Monoclinic HfTaV2S8 from first principles

This crystal was built from HfNbV2O8 (P2/m; itself made from VO2 by substitution) by replacing O by S, then replacing Nb by Ta.

Method
Structure relaxed by LDA in the program VASP. Also run on that structure: r2SCAN (VASP).

Computing times, on virtual CPUs of a shared server
Method | k-points | Work | Runs | Total CPU time
LDA (VASP) | 5×10×3 | 5 cells of 12 atoms, relaxed | 47 | 8.7 h
r2SCAN (VASP) | 5×10×3 | 5 cells of 12 atoms, fixed geometry | 16 | 2.8 h
This crystal was computed as one of a series. A total includes any relaxation, mostly from another method's geometry, and further runs for band edges, spin states, other properties or references, whose cells and meshes can differ.

The density of states is a broadened average over interpolated bands, and can be 20% or more from the value at the Fermi level itself. The formation energy's elemental references include the S8 molecule. The spins were started parallel, and another order may lie lower.

Structure
{"space_group": "P2/m (No. 10)", "abc_angstrom": [6.043, 3.281, 10.597], "angles": [90, 90.17, 90], "sites": [["S", "2m", 0.3324, 0, 0.135], ["S", "2n", 0.8508, 0.5, 0.1165], ["S", "2m", 0.338, 0, 0.6432], ["S", "2n", 0.139, 0.5, 0.3777], ["V", "2m", 0.0019, 0, 0.7525], ["Ta", "1e", 0.5, 0.5, 0], ["Hf", "1h", 0.5, 0.5, 0.5]]}

Properties
Formation energy (eV/atom): LDA gives −1.110
Spin moment per atom (μB): LDA gives 0.14, r2SCAN gives 0.23
Volume per atom (Å³): LDA gives 17.51
Density of states within 0.4 eV of E_F (states/eV per atom): LDA gives 0.58, r2SCAN gives 0.34

It has no band gap in LDA. The machine-learned potential MACE-MPA-0 has no result, as it relaxes the crystal to another structure.